Relaxed structures: Al8AsSb7

In Al8AsSb7, one Sb atom in 21 (site 2 of 7) was replaced by P, Se or Sn. All runs used one cell of 48 atoms, in which the atoms and the lattice relaxed.

Al8AsSb7 (P3m1), relaxed in r2SCAN+D3(BJ):
{"group": "P3m1", "cell": {"a": 4.29, "c": 28.3}, "sites": [["Al", "1b", "1/3", "2/3", 0.1261], ["Al", "1b", "1/3", "2/3", 0.3796], ["Al", "1b", "1/3", "2/3", 0.6189], ["Al", "1b", "1/3", "2/3", 0.8726], ["Al", "1c", "2/3", "1/3", 0.2528], ["Al", "1c", "2/3", "1/3", 0.5068], ["Al", "1c", "2/3", "1/3", 0.7458], ["Al", "1c", "2/3", "1/3", 0.9993], ["As", "1c", "2/3", "1/3", 0.5941], ["Sb", "1b", "1/3", "2/3", 0.2202], ["Sb", "1b", "1/3", "2/3", 0.4737], ["Sb", "1b", "1/3", "2/3", 0.7132], ["Sb", "1b", "1/3", "2/3", 0.9667], ["Sb", "1c", "2/3", "1/3", 0.0935], ["Sb", "1c", "2/3", "1/3", 0.347], ["Sb", "1c", "2/3", "1/3", 0.84]]}

P substituting for Sb (site 2 of 7) in Al8AsSb7 (P3m1), 1 in 21, relaxed in r2SCAN:
{"group": "P31m", "cell": {"a": 7.43, "c": 28.29}, "sites": [["Al", "1a", 0, 0, 0.2537], ["Al", "1a", 0, 0, 0.494], ["Al", "1a", 0, 0, 0.7468], ["Al", "1a", 0, 0, 0.9924], ["Al", "2b", "1/3", "2/3", 0.2524], ["Al", "2b", "1/3", "2/3", 0.4936], ["Al", "2b", "1/3", "2/3", 0.7508], ["Al", "2b", "1/3", "2/3", 0.9999], ["Al", "3c", 0, 0.3075, 0.8773], ["Al", "3c", 0, 0.3304, 0.1252], ["Al", "3c", 0, 0.3336, 0.3807], ["Al", "3c", 0, 0.3355, 0.6218], ["As", "1a", 0, 0, 0.4061], ["As", "2b", "1/3", "2/3", 0.406], ["P", "1a", 0, 0, 0.9063], ["Sb", "1a", 0, 0, 0.1595], ["Sb", "1a", 0, 0, 0.6529], ["Sb", "2b", "1/3", "2/3", 0.1576], ["Sb", "2b", "1/3", "2/3", 0.6558], ["Sb", "2b", "1/3", "2/3", 0.9059], ["Sb", "3c", 0, 0.3278, 0.0306], ["Sb", "3c", 0, 0.3281, 0.7826], ["Sb", "3c", 0, 0.3341, 0.5272], ["Sb", "3c", 0, 0.3342, 0.2859]]}

P substituting for Sb (site 2 of 7) in Al8AsSb7 (P3m1), 1 in 21, relaxed in PBEsol:
{"group": "P31m", "cell": {"a": 7.409, "c": 28.177}, "sites": [["Al", "1a", 0, 0, 0.254], ["Al", "1a", 0, 0, 0.494], ["Al", "1a", 0, 0, 0.7465], ["Al", "1a", 0, 0, 0.9922], ["Al", "2b", "1/3", "2/3", 0.2523], ["Al", "2b", "1/3", "2/3", 0.4935], ["Al", "2b", "1/3", "2/3", 0.751], ["Al", "2b", "1/3", "2/3", 0.9999], ["Al", "3c", 0, 0.3073, 0.8774], ["Al", "3c", 0, 0.3301, 0.1252], ["Al", "3c", 0, 0.3336, 0.3808], ["Al", "3c", 0, 0.336, 0.6218], ["As", "1a", 0, 0, 0.4059], ["As", "2b", "1/3", "2/3", 0.4057], ["P", "1a", 0, 0, 0.9063], ["Sb", "1a", 0, 0, 0.1597], ["Sb", "1a", 0, 0, 0.6526], ["Sb", "2b", "1/3", "2/3", 0.1575], ["Sb", "2b", "1/3", "2/3", 0.656], ["Sb", "2b", "1/3", "2/3", 0.9058], ["Sb", "3c", 0, 0.3274, 0.0305], ["Sb", "3c", 0, 0.3277, 0.7827], ["Sb", "3c", 0, 0.3343, 0.5272], ["Sb", "3c", 0, 0.3345, 0.286]]}

P substituting for Sb (site 2 of 7) in Al8AsSb7 (P3m1), 1 in 21, relaxed in r2SCAN+D3(BJ):
{"group": "P31m", "cell": {"a": 7.393, "c": 28.159}, "sites": [["Al", "1a", 0, 0, 0.2538], ["Al", "1a", 0, 0, 0.4939], ["Al", "1a", 0, 0, 0.7467], ["Al", "1a", 0, 0, 0.9923], ["Al", "2b", "1/3", "2/3", 0.2524], ["Al", "2b", "1/3", "2/3", 0.4935], ["Al", "2b", "1/3", "2/3", 0.7508], ["Al", "2b", "1/3", "2/3", 0.9999], ["Al", "3c", 0, 0.3074, 0.8773], ["Al", "3c", 0, 0.3303, 0.1252], ["Al", "3c", 0, 0.3336, 0.3807], ["Al", "3c", 0, 0.3356, 0.6217], ["As", "1a", 0, 0, 0.406], ["As", "2b", "1/3", "2/3", 0.4059], ["P", "1a", 0, 0, 0.9063], ["Sb", "1a", 0, 0, 0.1596], ["Sb", "1a", 0, 0, 0.6529], ["Sb", "2b", "1/3", "2/3", 0.1576], ["Sb", "2b", "1/3", "2/3", 0.6558], ["Sb", "2b", "1/3", "2/3", 0.9059], ["Sb", "3c", 0, 0.3276, 0.0306], ["Sb", "3c", 0, 0.3281, 0.7826], ["Sb", "3c", 0, 0.3341, 0.5272], ["Sb", "3c", 0, 0.3343, 0.286]]}

Se substituting for Sb (site 2 of 7) in Al8AsSb7 (P3m1), 1 in 21, relaxed in r2SCAN:
{"group": "P31m", "cell": {"a": 7.47, "c": 28.269}, "sites": [["Al", "1a", 0, 0, 0.2547], ["Al", "1a", 0, 0, 0.4933], ["Al", "1a", 0, 0, 0.7465], ["Al", "1a", 0, 0, 0.9979], ["Al", "2b", "1/3", "2/3", 0.0004], ["Al", "2b", "1/3", "2/3", 0.2538], ["Al", "2b", "1/3", "2/3", 0.4931], ["Al", "2b", "1/3", "2/3", 0.7492], ["Al", "3c", 0, 0.3264, 0.8752], ["Al", "3c", 0, 0.3313, 0.1266], ["Al", "3c", 0, 0.3335, 0.3818], ["Al", "3c", 0, 0.3348, 0.6209], ["As", "1a", 0, 0, 0.4056], ["As", "2b", "1/3", "2/3", 0.4056], ["Sb", "1a", 0, 0, 0.1598], ["Sb", "1a", 0, 0, 0.6525], ["Sb", "2b", "1/3", "2/3", 0.1585], ["Sb", "2b", "1/3", "2/3", 0.6545], ["Sb", "2b", "1/3", "2/3", 0.9064], ["Sb", "3c", 0, 0.3297, 0.7812], ["Sb", "3c", 0, 0.3307, 0.0313], ["Sb", "3c", 0, 0.3338, 0.5264], ["Sb", "3c", 0, 0.3339, 0.2864], ["Se", "1a", 0, 0, 0.9063]]}

Se substituting for Sb (site 2 of 7) in Al8AsSb7 (P3m1), 1 in 21, relaxed in PBEsol:
{"group": "P31m", "cell": {"a": 7.449, "c": 28.147}, "sites": [["Al", "1a", 0, 0, 0.255], ["Al", "1a", 0, 0, 0.4933], ["Al", "1a", 0, 0, 0.7462], ["Al", "1a", 0, 0, 0.9978], ["Al", "2b", "1/3", "2/3", 0.0005], ["Al", "2b", "1/3", "2/3", 0.2538], ["Al", "2b", "1/3", "2/3", 0.493], ["Al", "2b", "1/3", "2/3", 0.7494], ["Al", "3c", 0, 0.3256, 0.8754], ["Al", "3c", 0, 0.331, 0.1267], ["Al", "3c", 0, 0.3335, 0.382], ["Al", "3c", 0, 0.3352, 0.6208], ["As", "1a", 0, 0, 0.4053], ["As", "2b", "1/3", "2/3", 0.4052], ["Sb", "1a", 0, 0, 0.1601], ["Sb", "1a", 0, 0, 0.6521], ["Sb", "2b", "1/3", "2/3", 0.1585], ["Sb", "2b", "1/3", "2/3", 0.6546], ["Sb", "2b", "1/3", "2/3", 0.9064], ["Sb", "3c", 0, 0.3293, 0.7811], ["Sb", "3c", 0, 0.3305, 0.0314], ["Sb", "3c", 0, 0.3339, 0.5262], ["Sb", "3c", 0, 0.3341, 0.2866], ["Se", "1a", 0, 0, 0.9061]]}

Se substituting for Sb (site 2 of 7) in Al8AsSb7 (P3m1), 1 in 21, relaxed in r2SCAN+D3(BJ):
{"group": "P31m", "cell": {"a": 7.433, "c": 28.13}, "sites": [["Al", "1a", 0, 0, 0.2548], ["Al", "1a", 0, 0, 0.4933], ["Al", "1a", 0, 0, 0.7464], ["Al", "1a", 0, 0, 0.9978], ["Al", "2b", "1/3", "2/3", 0.0004], ["Al", "2b", "1/3", "2/3", 0.2538], ["Al", "2b", "1/3", "2/3", 0.493], ["Al", "2b", "1/3", "2/3", 0.7493], ["Al", "3c", 0, 0.326, 0.8753], ["Al", "3c", 0, 0.3312, 0.1266], ["Al", "3c", 0, 0.3335, 0.3818], ["Al", "3c", 0, 0.335, 0.6209], ["As", "1a", 0, 0, 0.4055], ["As", "2b", "1/3", "2/3", 0.4054], ["Sb", "1a", 0, 0, 0.1599], ["Sb", "1a", 0, 0, 0.6524], ["Sb", "2b", "1/3", "2/3", 0.1585], ["Sb", "2b", "1/3", "2/3", 0.6546], ["Sb", "2b", "1/3", "2/3", 0.9064], ["Sb", "3c", 0, 0.3295, 0.7813], ["Sb", "3c", 0, 0.3305, 0.0313], ["Sb", "3c", 0, 0.3338, 0.5264], ["Sb", "3c", 0, 0.334, 0.2865], ["Se", "1a", 0, 0, 0.9063]]}

Sn substituting for Sb (site 2 of 7) in Al8AsSb7 (P3m1), 1 in 21, relaxed in r2SCAN:
{"group": "P31m", "cell": {"a": 7.454, "c": 28.549}, "sites": [["Al", "1a", 0, 0, 0.254], ["Al", "1a", 0, 0, 0.4929], ["Al", "1a", 0, 0, 0.7474], ["Al", "1a", 0, 0, 0.9998], ["Al", "2b", "1/3", "2/3", 0.0005], ["Al", "2b", "1/3", "2/3", 0.2546], ["Al", "2b", "1/3", "2/3", 0.493], ["Al", "2b", "1/3", "2/3", 0.7463], ["Al", "3c", 0, 0.3298, 0.8736], ["Al", "3c", 0, 0.3327, 0.6199], ["Al", "3c", 0, 0.3332, 0.3811], ["Al", "3c", 0, 0.3345, 0.1275], ["As", "1a", 0, 0, 0.4061], ["As", "2b", "1/3", "2/3", 0.4061], ["Sb", "1a", 0, 0, 0.1603], ["Sb", "1a", 0, 0, 0.6532], ["Sb", "2b", "1/3", "2/3", 0.161], ["Sb", "2b", "1/3", "2/3", 0.6525], ["Sb", "2b", "1/3", "2/3", 0.9065], ["Sb", "3c", 0, 0.333, 0.2872], ["Sb", "3c", 0, 0.3331, 0.5262], ["Sb", "3c", 0, 0.3332, 0.0341], ["Sb", "3c", 0, 0.3351, 0.7796], ["Sn", "1a", 0, 0, 0.9075]]}

Sn substituting for Sb (site 2 of 7) in Al8AsSb7 (P3m1), 1 in 21, relaxed in PBEsol:
{"group": "P31m", "cell": {"a": 7.43, "c": 28.443}, "sites": [["Al", "1a", 0, 0, 0.254], ["Al", "1a", 0, 0, 0.4928], ["Al", "1a", 0, 0, 0.7477], ["Al", "1a", 0, 0, 0.9997], ["Al", "2b", "1/3", "2/3", 0.0003], ["Al", "2b", "1/3", "2/3", 0.2547], ["Al", "2b", "1/3", "2/3", 0.493], ["Al", "2b", "1/3", "2/3", 0.7463], ["Al", "3c", 0, 0.3296, 0.8738], ["Al", "3c", 0, 0.3325, 0.6199], ["Al", "3c", 0, 0.3332, 0.3813], ["Al", "3c", 0, 0.3346, 0.1274], ["As", "1a", 0, 0, 0.4058], ["As", "2b", "1/3", "2/3", 0.4059], ["Sb", "1a", 0, 0, 0.1602], ["Sb", "1a", 0, 0, 0.6535], ["Sb", "2b", "1/3", "2/3", 0.1611], ["Sb", "2b", "1/3", "2/3", 0.6524], ["Sb", "2b", "1/3", "2/3", 0.9063], ["Sb", "3c", 0, 0.3329, 0.2873], ["Sb", "3c", 0, 0.3331, 0.5261], ["Sb", "3c", 0, 0.3332, 0.0341], ["Sb", "3c", 0, 0.3354, 0.7797], ["Sn", "1a", 0, 0, 0.9073]]}

Sn substituting for Sb (site 2 of 7) in Al8AsSb7 (P3m1), 1 in 21, relaxed in r2SCAN+D3(BJ):
{"group": "P31m", "cell": {"a": 7.417, "c": 28.417}, "sites": [["Al", "1a", 0, 0, 0.2541], ["Al", "1a", 0, 0, 0.4928], ["Al", "1a", 0, 0, 0.7475], ["Al", "1a", 0, 0, 0.9997], ["Al", "2b", "1/3", "2/3", 0.0004], ["Al", "2b", "1/3", "2/3", 0.2546], ["Al", "2b", "1/3", "2/3", 0.493], ["Al", "2b", "1/3", "2/3", 0.7462], ["Al", "3c", 0, 0.3297, 0.8737], ["Al", "3c", 0, 0.3326, 0.6199], ["Al", "3c", 0, 0.3332, 0.3812], ["Al", "3c", 0, 0.3345, 0.1275], ["As", "1a", 0, 0, 0.406], ["As", "2b", "1/3", "2/3", 0.406], ["Sb", "1a", 0, 0, 0.1603], ["Sb", "1a", 0, 0, 0.6533], ["Sb", "2b", "1/3", "2/3", 0.161], ["Sb", "2b", "1/3", "2/3", 0.6525], ["Sb", "2b", "1/3", "2/3", 0.9064], ["Sb", "3c", 0, 0.333, 0.2873], ["Sb", "3c", 0, 0.3331, 0.5262], ["Sb", "3c", 0, 0.3332, 0.0341], ["Sb", "3c", 0, 0.3352, 0.7796], ["Sn", "1a", 0, 0, 0.9074]]}
